Relaxed structures: AgZn2Ga

The amount of In in AgZn2Ga was varied, by putting it in place of one Zn atom (site 1 of 2) in cells of 36, 16 and 8 atoms. In each cell the atoms and the lattice relaxed.

AgZn2Ga (R3m), relaxed in rMS-RPBEl (VASP):
{"group": "R3m", "cell": {"a": 2.924, "c": 25.925}, "sites": [["Ag", "3a", 0, 0, 0.9997], ["Ga", "3a", 0, 0, 0.8342], ["Zn", "3a", 0, 0, 0.2501], ["Zn", "3a", 0, 0, 0.4167]]}

AgZn2Ga (R3m), relaxed in r2SCAN+D4 (our DFT code):
{"group": "R3m", "cell": {"a": 2.901, "c": 25.662}, "sites": [["Ag", "3a", 0, 0, 0.9999], ["Ga", "3a", 0, 0, 0.8336], ["Zn", "3a", 0, 0, 0.2499], ["Zn", "3a", 0, 0, 0.4173]]}

AgZn2Ga (R3m), relaxed in HSE06 (our DFT code) (doubtful: differences from other cells or methods may come from unequal k-meshes, smearings or other settings):
{"group": "R3m", "cell": {"a": 2.936, "c": 26.398}, "sites": [["Ag", "3a", 0, 0, 0.0001], ["Ga", "3a", 0, 0, 0.1663], ["Zn", "3a", 0, 0, 0.5839], ["Zn", "3a", 0, 0, 0.749]]}

AgZn2Ga (R3m), relaxed in HISS (our DFT code) (doubtful: differences from other cells or methods may come from unequal k-meshes, smearings or other settings):
{"group": "R3m", "cell": {"a": 2.919, "c": 26.323}, "sites": [["Ag", "3a", 0, 0, 0.9999], ["Ga", "3a", 0, 0, 0.8337], ["Zn", "3a", 0, 0, 0.2507], ["Zn", "3a", 0, 0, 0.4164]]}

In substituting for Zn (site 1 of 2) in AgZn2Ga (R3m), 5.56% In, relaxed in r2SCAN (our DFT code):
36
Lattice="-4.4012 7.6483 -0.0031 -4.4012 -7.6483 0.0031 -4.4012 0.8464 8.6088" pbc="T T T"
Ag -5.872 -0.004 0.003
Ag -2.931 -0.004 0.003
Ag -4.401 2.551 0.059
Zn -4.401 -4.241 2.15
Zn -7.285 -4.299 2.17
In -8.802 -1.705 2.173
Zn -5.798 -1.707 2.153
Zn -3.004 -1.707 2.153
Zn -4.401 0.835 2.175
Zn -7.296 0.906 2.15
Zn -1.506 0.906 2.15
Zn -5.919 3.349 2.167
Ga -5.856 -5.102 4.303
Ga -4.401 -2.555 4.312
Ga -5.876 -0.009 4.294
Ga -2.927 -0.009 4.294
Ga -8.802 0.124 4.347
Ga -7.348 2.547 4.3
Ga -4.401 2.554 4.297
Ga -7.231 -2.605 4.369
Ga -5.972 5.043 4.366
Zn -7.322 -5.95 6.421
Zn -8.802 -3.388 6.425
Zn -10.24 -0.832 6.417
Zn -7.364 -0.832 6.417
Zn -4.401 -0.839 6.42
Zn -5.881 1.698 6.418
Zn -5.816 -3.458 6.468
Zn -8.802 1.742 6.485
Zn -7.388 4.19 6.465
Ag -5.905 -1.719 8.541
Ag -4.401 0.888 8.549
Ag -7.298 5.929 8.538
Ag -7.341 -4.251 8.593
Ag -8.802 -1.705 8.585
Ag -5.862 3.397 8.59

In substituting for Zn (site 1 of 2) in AgZn2Ga (R3m), 5.56% In, relaxed in PBEsol (our DFT code):
36
Lattice="-4.3756 7.6002 0.0024 -4.3756 -7.6002 -0.0024 -4.3756 0.8473 8.5617" pbc="T T T"
Ag -5.839 -0.004 0.005
Ag -2.913 -0.004 0.005
Ag -4.376 2.534 0.055
Zn -7.24 -4.268 2.144
Zn -4.376 -4.216 2.129
Zn -5.768 -1.703 2.132
Zn -2.983 -1.703 2.132
Zn -7.264 0.9 2.132
Zn -1.487 0.9 2.132
Zn -5.887 3.332 2.147
Zn -4.376 0.828 2.152
In -4.376 5.904 2.153
Ga -5.824 -5.065 4.277
Ga -4.376 -2.532 4.286
Ga -5.842 -0.003 4.264
Ga -2.909 -0.003 4.264
Ga -8.751 0.11 4.329
Ga -7.303 2.535 4.28
Ga -4.376 2.543 4.267
Ga -7.206 -2.575 4.351
Ga -5.921 5.025 4.353
Zn -7.279 -5.906 6.387
Zn -8.751 -3.372 6.401
Zn -5.784 -3.426 6.434
Zn -10.191 -0.815 6.395
Zn -7.312 -0.815 6.395
Zn -4.376 -0.827 6.39
Zn -5.847 1.694 6.39
Zn -7.343 4.175 6.437
Zn -8.751 1.732 6.457
Ag -7.298 -4.221 8.541
Ag -8.751 -1.69 8.534
Ag -5.87 -1.704 8.495
Ag -4.376 0.886 8.501
Ag -5.829 3.38 8.543
Ag -7.257 5.896 8.498

In substituting for Zn (site 1 of 2) in AgZn2Ga (R3m), 5.56% In, relaxed in r2SCAN+D4 (our DFT code):
36
Lattice="-4.3767 7.6014 0 -4.3767 -7.6014 0 -4.3767 0.8446 8.5834" pbc="T T T"
Ag -5.839 -0.003 0.003
Ag -2.915 -0.003 0.003
Ag -4.377 2.536 0.057
Zn -4.377 -4.217 2.144
Zn -5.767 -1.697 2.149
Zn -2.987 -1.697 2.149
Zn -7.258 0.9 2.147
Zn -1.495 0.9 2.147
Zn -7.244 -4.271 2.162
In -8.753 -1.694 2.166
Zn -4.377 0.832 2.17
Zn -5.886 3.33 2.162
Ga -5.824 -5.069 4.289
Ga -4.377 -2.54 4.298
Ga -5.843 -0.006 4.28
Ga -2.911 -0.006 4.28
Ga -8.753 0.119 4.336
Ga -7.306 2.532 4.289
Ga -4.377 2.542 4.282
Ga -7.196 -2.584 4.356
Ga -5.934 5.017 4.356
Zn -7.283 -5.911 6.397
Zn -8.753 -3.366 6.404
Zn -5.786 -3.432 6.444
Zn -10.186 -0.823 6.398
Zn -7.32 -0.823 6.398
Zn -4.377 -0.833 6.398
Zn -5.847 1.691 6.397
Zn -7.344 4.17 6.444
Zn -8.753 1.733 6.463
Ag -5.871 -1.705 8.516
Ag -4.377 0.884 8.523
Ag -7.259 5.897 8.516
Ag -7.3 -4.222 8.565
Ag -8.753 -1.691 8.56
Ag -5.83 3.379 8.565

In substituting for Zn (site 1 of 2) in AgZn2Ga (R3m), 5.56% In, relaxed in HSE06 (our DFT code):
36
Lattice="-4.4522 7.7367 0.0043 -4.4522 -7.7367 -0.0043 -4.4522 0.8645 8.7313" pbc="T T T"
Ag -5.94 -0.004 0
Ag -2.965 -0.004 0
Ag -4.452 2.577 0.043
Zn -7.381 -4.349 2.187
Zn -4.452 -4.296 2.173
In -8.904 -1.721 2.195
Zn -5.873 -1.725 2.179
Zn -3.031 -1.725 2.179
Zn -4.452 0.848 2.195
Zn -7.387 0.91 2.178
Zn -1.517 0.91 2.178
Zn -5.976 3.388 2.191
Ga -5.925 -5.155 4.36
Ga -7.332 -2.623 4.419
Ga -4.452 -2.581 4.365
Ga -5.944 -0.002 4.353
Ga -2.961 -0.002 4.353
Ga -8.904 0.11 4.409
Ga -7.432 2.582 4.364
Ga -4.452 2.589 4.358
Ga -6.024 5.114 4.423
Zn -7.409 -6.007 6.513
Zn -8.904 -3.422 6.524
Zn -10.371 -0.84 6.519
Zn -7.438 -0.84 6.519
Zn -4.452 -0.848 6.516
Zn -5.947 1.729 6.517
Zn -5.894 -3.473 6.559
Zn -8.904 1.764 6.577
Zn -7.463 4.264 6.563
Ag -7.426 -4.294 8.715
Ag -8.904 -1.716 8.712
Ag -5.971 -1.731 8.674
Ag -4.452 0.903 8.675
Ag -5.931 3.443 8.719
Ag -7.385 6.005 8.678

In substituting for Zn (site 1 of 2) in AgZn2Ga (R3m), 5.56% In, relaxed in HISS (our DFT code):
36
Lattice="-4.4277 7.6933 0.0058 -4.4277 -7.6933 -0.0058 -4.4277 0.8614 8.7053" pbc="T T T"
Ag -5.906 -0.003 0.001
Ag -2.949 -0.003 0.001
Ag -4.428 2.562 0.042
Zn -7.342 -4.327 2.188
Zn -4.428 -4.272 2.175
In -8.855 -1.711 2.194
Zn -5.84 -1.714 2.182
Zn -3.015 -1.714 2.182
Zn -4.428 0.844 2.198
Zn -7.346 0.905 2.181
Zn -1.51 0.905 2.181
Zn -5.941 3.366 2.194
Ga -5.892 -5.124 4.346
Ga -5.911 0 4.341
Ga -2.944 0 4.341
Ga -4.428 2.575 4.347
Ga -7.289 -2.609 4.401
Ga -4.428 -2.568 4.352
Ga -8.855 0.112 4.393
Ga -7.391 2.569 4.352
Ga -5.994 5.084 4.407
Zn -7.37 -5.972 6.484
Zn -5.863 -3.45 6.53
Zn -8.855 -3.398 6.494
Zn -10.313 -0.836 6.489
Zn -7.398 -0.836 6.489
Zn -4.428 -0.841 6.485
Zn -5.914 1.721 6.49
Zn -8.855 1.756 6.546
Zn -7.421 4.243 6.535
Ag -5.936 -1.718 8.65
Ag -7.385 -4.268 8.689
Ag -8.855 -1.704 8.688
Ag -4.428 0.897 8.651
Ag -5.899 3.425 8.695
Ag -7.347 5.975 8.655

In substituting for Zn (site 1 of 2) in AgZn2Ga (R3m), 12.5% In, relaxed in r2SCAN (our DFT code):
{"group": "R3m", "cell": {"a": 5.93, "c": 26.061}, "sites": [["Ag", "3a", 0, 0, 0.4999], ["Ag", "9b", 0.008, 0.504, 0.4975], ["Ga", "3a", 0, 0, 0.6657], ["Ga", "9b", 0.0164, 0.5082, 0.6692], ["In", "3a", 0, 0, 0.25], ["Zn", "3a", 0, 0, 0.0857], ["Zn", "9b", 0.0036, 0.5018, 0.0823], ["Zn", "9b", 0.1673, 0.3346, 0.583]]}

In substituting for Zn (site 1 of 2) in AgZn2Ga (R3m), 12.5% In, relaxed in PBEsol (our DFT code):
{"group": "R3m", "cell": {"a": 5.886, "c": 25.936}, "sites": [["Ag", "3a", 0, 0, 0.5001], ["Ag", "9b", 0.1704, 0.3408, 0.8357], ["Ga", "3a", 0, 0, 0.3346], ["Ga", "9b", 0.1737, 0.3473, 0.664], ["In", "3a", 0, 0, 0.7503], ["Zn", "3a", 0, 0, 0.9142], ["Zn", "9b", 0.002, 0.501, 0.7508], ["Zn", "9b", 0.1678, 0.3356, 0.2506]]}

In substituting for Zn (site 1 of 2) in AgZn2Ga (R3m), 12.5% In, relaxed in r2SCAN+D4 (our DFT code):
{"group": "R3m", "cell": {"a": 5.891, "c": 25.976}, "sites": [["Ag", "3a", 0, 0, 0.5], ["Ag", "9b", 0.0076, 0.5038, 0.4975], ["Ga", "3a", 0, 0, 0.6657], ["Ga", "9b", 0.0158, 0.5079, 0.6692], ["In", "3a", 0, 0, 0.25], ["Zn", "3a", 0, 0, 0.0855], ["Zn", "9b", 0.0033, 0.5017, 0.0822], ["Zn", "9b", 0.1674, 0.3349, 0.5831]]}

In substituting for Zn (site 1 of 2) in AgZn2Ga (R3m), 12.5% In, relaxed in HSE06 (our DFT code):
{"group": "R3m", "cell": {"a": 5.993, "c": 26.433}, "sites": [["Ag", "3a", 0, 0, 0.4995], ["Ag", "9b", 0.0074, 0.5037, 0.4979], ["Ga", "3a", 0, 0, 0.6655], ["Ga", "9b", 0.0146, 0.5073, 0.6689], ["In", "3a", 0, 0, 0.2498], ["Zn", "3a", 0, 0, 0.086], ["Zn", "9b", 0.0015, 0.5007, 0.0826], ["Zn", "9b", 0.1669, 0.3337, 0.5827]]}

In substituting for Zn (site 1 of 2) in AgZn2Ga (R3m), 12.5% In, relaxed in HISS (our DFT code):
{"group": "R3m", "cell": {"a": 5.961, "c": 26.34}, "sites": [["Ag", "3a", 0, 0, 0.5003], ["Ag", "9b", 0.1702, 0.3403, 0.8354], ["Ga", "3a", 0, 0, 0.3343], ["Ga", "9b", 0.1742, 0.3484, 0.6645], ["In", "3a", 0, 0, 0.75], ["Zn", "3a", 0, 0, 0.9145], ["Zn", "9b", 0.0005, 0.5002, 0.7503], ["Zn", "9b", 0.1677, 0.3353, 0.251]]}

In substituting for Zn (site 1 of 2) in AgZn2Ga (R3m), 25% In, relaxed in r2SCAN (our DFT code):
8
Lattice="-2.9991 0 0 1.4996 -2.5973 0 1.4996 -0.8658 17.7864" pbc="T T T"
In 0 -1.732 2.172
Ga 1.5 -2.597 4.779
Zn -1.5 -0.866 6.922
Ag 0 -1.732 9.032
Zn -1.5 -0.866 11.13
Ga 0 -1.732 13.223
Zn 1.5 -2.597 15.321
Ag -1.5 -0.866 17.423

In substituting for Zn (site 1 of 2) in AgZn2Ga (R3m), 25% In, relaxed in PBEsol (our DFT code):
8
Lattice="-2.977 0 0 1.4885 -2.5782 0 1.4885 -0.8594 17.6795" pbc="T T T"
In 0 -1.719 2.142
Ga 1.489 -2.578 4.737
Zn -1.489 -0.859 6.882
Ag 0 -1.719 8.975
Zn -1.489 -0.859 11.056
Ga 0 -1.719 13.149
Zn 1.489 -2.578 15.246
Ag -1.489 -0.859 17.333

In substituting for Zn (site 1 of 2) in AgZn2Ga (R3m), 25% In, relaxed in rMS-RPBEl (VASP):
8
Lattice="-3.0016 0 0 1.5008 -2.5995 0 1.5008 -0.8665 17.8548" pbc="T T T"
In 0 -1.733 2.178
Ga 1.501 -2.599 4.807
Zn -1.501 -0.866 6.967
Ag 0 -1.733 9.067
Zn -1.501 -0.866 11.159
Ga 0 -1.733 13.256
Zn 1.501 -2.599 15.376
Ag -1.501 -0.866 17.499

In substituting for Zn (site 1 of 2) in AgZn2Ga (R3m), 25% In, relaxed in r2SCAN+D4 (our DFT code):
8
Lattice="-2.9806 0 0 1.4903 -2.5813 0 1.4903 -0.8604 17.711" pbc="T T T"
In 0 -1.721 2.166
Ga 1.49 -2.581 4.755
Zn -1.49 -0.86 6.884
Ag 0 -1.721 8.99
Zn -1.49 -0.86 11.083
Ga 0 -1.721 13.168
Zn 1.49 -2.581 15.258
Ag -1.49 -0.86 17.358

In substituting for Zn (site 1 of 2) in AgZn2Ga (R3m), 25% In, relaxed in HISS (our DFT code) (doubtful: differences from other cells or methods may come from unequal k-meshes, smearings or other settings):
8
Lattice="-3.0539 0 0 1.527 -2.6448 0 1.527 -0.8816 17.5282" pbc="T T T"
In 0 -1.763 2.201
Ga 1.527 -2.645 4.629
Zn -1.527 -0.882 6.716
Ag 0 -1.763 8.835
Zn -1.527 -0.882 10.944
Ga 0 -1.763 13.056
Zn 1.527 -2.645 15.171
Ag -1.527 -0.882 17.288
